Relaxed structures: BaAuZn2Ga

In BaAuZn2Ga, one Ba atom in 5 was replaced by Ca, Eu or Hf. All runs used one cell of 25 atoms, in which the atoms and the lattice relaxed.

BaAuZn2Ga (I4mm), relaxed in PBEsol (our DFT code):
{"group": "I4mm", "cell": {"a": 4.558, "c": 10.352}, "sites": [["Au", "2a", 0, 0, 0.6241], ["Ba", "2a", 0, 0, 0.9994], ["Ga", "2a", 0, 0, 0.3719], ["Zn", "4b", 0, 0.5, 0.2543]]}

BaAuZn2Ga (I4mm), relaxed in HISS (our DFT code):
{"group": "I4mm", "cell": {"a": 4.625, "c": 10.566}, "sites": [["Au", "2a", 0, 0, 0.6225], ["Ba", "2a", 0, 0, 0.9985], ["Ga", "2a", 0, 0, 0.371], ["Zn", "4b", 0, 0.5, 0.256]]}

BaAuZn2Ga (I4mm), relaxed in LDA (SIESTA):
{"group": "I4mm", "cell": {"a": 4.484, "c": 10.333}, "sites": [["Au", "2a", 0, 0, 0.6247], ["Ba", "2a", 0, 0, 0.9986], ["Ga", "2a", 0, 0, 0.3722], ["Zn", "4b", 0, 0.5, 0.2542]]}

Ca substituting for Ba in BaAuZn2Ga (I4mm), 1 in 5, relaxed in PBEsol (our DFT code):
{"group": "I4", "cell": {"a": 10.063, "c": 10.4}, "sites": [["Au", "2a", 0, 0, 0.9587], ["Au", "8c", 0.0952, 0.2929, 0.4825], ["Ba", "8c", 0.1009, 0.3016, 0.097], ["Ca", "2a", 0, 0, 0.6125], ["Ga", "2a", 0, 0, 0.2072], ["Ga", "8c", 0.1055, 0.2995, 0.7306], ["Zn", "4b", 0, 0.5, 0.3485], ["Zn", "8c", 0.095, 0.8131, 0.346], ["Zn", "8c", 0.101, 0.7906, 0.845]]}

Ca substituting for Ba in BaAuZn2Ga (I4mm), 1 in 5, relaxed in r2SCAN (our DFT code):
{"group": "I4", "cell": {"a": 10.132, "c": 10.558}, "sites": [["Au", "2a", 0, 0, 0.9634], ["Au", "8c", 0.0958, 0.2929, 0.4818], ["Ba", "8c", 0.1006, 0.3015, 0.0972], ["Ca", "2a", 0, 0, 0.6105], ["Ga", "2a", 0, 0, 0.2132], ["Ga", "8c", 0.104, 0.2985, 0.7311], ["Zn", "4b", 0, 0.5, 0.347], ["Zn", "8c", 0.0958, 0.8111, 0.3459], ["Zn", "8c", 0.1007, 0.7929, 0.8437]]}

Ca substituting for Ba in BaAuZn2Ga (I4mm), 1 in 5, relaxed in HSE06 (our DFT code):
{"group": "I4", "cell": {"a": 10.261, "c": 10.568}, "sites": [["Au", "2a", 0, 0, 0.9579], ["Au", "8c", 0.0945, 0.2924, 0.4835], ["Ba", "8c", 0.1011, 0.3012, 0.0971], ["Ca", "2a", 0, 0, 0.614], ["Ga", "2a", 0, 0, 0.2063], ["Ga", "8c", 0.1053, 0.2994, 0.7308], ["Zn", "4b", 0, 0.5, 0.3479], ["Zn", "8c", 0.0948, 0.8138, 0.3457], ["Zn", "8c", 0.1015, 0.79, 0.8443]]}

Ca substituting for Ba in BaAuZn2Ga (I4mm), 1 in 5, relaxed in HISS (our DFT code):
{"group": "I4", "cell": {"a": 10.225, "c": 10.553}, "sites": [["Au", "2a", 0, 0, 0.9568], ["Au", "8c", 0.094, 0.2919, 0.4845], ["Ba", "8c", 0.1009, 0.3008, 0.0971], ["Ca", "2a", 0, 0, 0.6148], ["Ga", "2a", 0, 0, 0.2066], ["Ga", "8c", 0.1051, 0.2996, 0.732], ["Zn", "4b", 0, 0.5, 0.3472], ["Zn", "8c", 0.0949, 0.8139, 0.3448], ["Zn", "8c", 0.1021, 0.7889, 0.8435]]}

Eu substituting for Ba in BaAuZn2Ga (I4mm), 1 in 5, spin-polarized, relaxed in PBEsol (our DFT code):
{"group": "I4", "cell": {"a": 10.078, "c": 10.381}, "sites": [["Au", "2a", 0, 0, 0.9586], ["Au", "8c", 0.0953, 0.2934, 0.4819], ["Ba", "8c", 0.1002, 0.3006, 0.0969], ["Eu", "2a", 0, 0, 0.618], ["Ga", "2a", 0, 0, 0.2099], ["Ga", "8c", 0.1047, 0.2993, 0.7302], ["Zn", "4b", 0, 0.5, 0.3476], ["Zn", "8c", 0.0959, 0.8117, 0.3464], ["Zn", "8c", 0.1019, 0.7896, 0.8442]]}

Eu substituting for Ba in BaAuZn2Ga (I4mm), 1 in 5, spin-polarized, relaxed in r2SCAN (our DFT code):
{"group": "I4", "cell": {"a": 10.166, "c": 10.532}, "sites": [["Au", "2a", 0, 0, 0.9628], ["Au", "8c", 0.0961, 0.2939, 0.481], ["Ba", "8c", 0.0998, 0.3004, 0.0973], ["Eu", "2a", 0, 0, 0.6147], ["Ga", "2a", 0, 0, 0.2165], ["Ga", "8c", 0.1034, 0.2988, 0.7309], ["Zn", "4b", 0, 0.5, 0.346], ["Zn", "8c", 0.0967, 0.8092, 0.3462], ["Zn", "8c", 0.1017, 0.7918, 0.8432]]}

Eu substituting for Ba in BaAuZn2Ga (I4mm), 1 in 5, spin-polarized, relaxed in HSE06 (our DFT code):
{"group": "I4", "cell": {"a": 10.319, "c": 10.536}, "sites": [["Au", "2a", 0, 0, 0.9619], ["Au", "8c", 0.096, 0.2949, 0.4815], ["Ba", "8c", 0.1005, 0.3005, 0.098], ["Eu", "2a", 0, 0, 0.6145], ["Ga", "2a", 0, 0, 0.2127], ["Ga", "8c", 0.1042, 0.2998, 0.7302], ["Zn", "4b", 0, 0.5, 0.3464], ["Zn", "8c", 0.0962, 0.8102, 0.3461], ["Zn", "8c", 0.1015, 0.7916, 0.8438]]}

Eu substituting for Ba in BaAuZn2Ga (I4mm), 1 in 5, spin-polarized, relaxed in HISS (our DFT code):
{"group": "I4", "cell": {"a": 10.273, "c": 10.537}, "sites": [["Au", "2a", 0, 0, 0.9617], ["Au", "8c", 0.0957, 0.2945, 0.4824], ["Ba", "8c", 0.1003, 0.3003, 0.0978], ["Eu", "2a", 0, 0, 0.6149], ["Ga", "2a", 0, 0, 0.2137], ["Ga", "8c", 0.104, 0.2998, 0.7313], ["Zn", "4b", 0, 0.5, 0.3456], ["Zn", "8c", 0.0963, 0.8101, 0.3451], ["Zn", "8c", 0.1019, 0.7908, 0.843]]}

Hf substituting for Ba in BaAuZn2Ga (I4mm), 1 in 5, relaxed in PBEsol (our DFT code) (doubtful: the result may have an error that comes from the set-up or the analysis):
{"group": "I4", "cell": {"a": 9.485, "c": 11.225}, "sites": [["Au", "2a", 0, 0, 0.9316], ["Au", "8c", 0.0791, 0.2303, 0.5048], ["Ba", "8c", 0.0902, 0.3064, 0.0857], ["Ga", "2a", 0, 0, 0.1868], ["Ga", "8c", 0.0978, 0.283, 0.7313], ["Hf", "2a", 0, 0, 0.6687], ["Zn", "4b", 0, 0.5, 0.3399], ["Zn", "8c", 0.0965, 0.8097, 0.3262], ["Zn", "8c", 0.1231, 0.7505, 0.8554]]}

Hf substituting for Ba in BaAuZn2Ga (I4mm), 1 in 5, relaxed in r2SCAN (our DFT code) (doubtful: the result may have an error that comes from the set-up or the analysis):
{"group": "I4", "cell": {"a": 9.607, "c": 11.312}, "sites": [["Au", "2a", 0, 0, 0.9295], ["Au", "8c", 0.0794, 0.2321, 0.5053], ["Ba", "8c", 0.0897, 0.3038, 0.0844], ["Ga", "2a", 0, 0, 0.1965], ["Ga", "8c", 0.0973, 0.2831, 0.7328], ["Hf", "2a", 0, 0, 0.6687], ["Zn", "4b", 0, 0.5, 0.3359], ["Zn", "8c", 0.0984, 0.8086, 0.3285], ["Zn", "8c", 0.124, 0.7491, 0.8523]]}

Hf substituting for Ba in BaAuZn2Ga (I4mm), 1 in 5, relaxed in HSE06 (our DFT code) (doubtful: the result may have an error that comes from the set-up or the analysis):
{"group": "I4", "cell": {"a": 9.699, "c": 11.353}, "sites": [["Au", "2a", 0, 0, 0.9276], ["Au", "8c", 0.0788, 0.2296, 0.5065], ["Ba", "8c", 0.0917, 0.3053, 0.0853], ["Ga", "2a", 0, 0, 0.1883], ["Ga", "8c", 0.0974, 0.2824, 0.7324], ["Hf", "2a", 0, 0, 0.6645], ["Zn", "4b", 0, 0.5, 0.337], ["Zn", "8c", 0.0969, 0.8103, 0.3275], ["Zn", "8c", 0.1247, 0.7489, 0.8546]]}

Hf substituting for Ba in BaAuZn2Ga (I4mm), 1 in 5, relaxed in HISS (our DFT code) (doubtful: the result may have an error that comes from the set-up or the analysis):
{"group": "I4", "cell": {"a": 9.67, "c": 11.315}, "sites": [["Au", "2a", 0, 0, 0.9282], ["Au", "8c", 0.0786, 0.2294, 0.507], ["Ba", "8c", 0.0913, 0.305, 0.0848], ["Ga", "2a", 0, 0, 0.1898], ["Ga", "8c", 0.0973, 0.2826, 0.7334], ["Hf", "2a", 0, 0, 0.6664], ["Zn", "4b", 0, 0.5, 0.336], ["Zn", "8c", 0.0975, 0.8106, 0.3272], ["Zn", "8c", 0.1256, 0.7475, 0.8536]]}

Hf substituting for Ba in BaAuZn2Ga (I4mm), 1 in 5, relaxed in LDA (SIESTA) (doubtful: the result may have an error that comes from the set-up or the analysis):
{"group": "I4", "cell": {"a": 9.345, "c": 11.188}, "sites": [["Au", "2a", 0, 0, 0.9243], ["Au", "8c", 0.0771, 0.2302, 0.504], ["Ba", "8c", 0.0883, 0.305, 0.0862], ["Ga", "2a", 0, 0, 0.1867], ["Ga", "8c", 0.0966, 0.2823, 0.7316], ["Hf", "2a", 0, 0, 0.6628], ["Zn", "4b", 0, 0.5, 0.3453], ["Zn", "8c", 0.0956, 0.8086, 0.3263], ["Zn", "8c", 0.1254, 0.748, 0.8558]]}
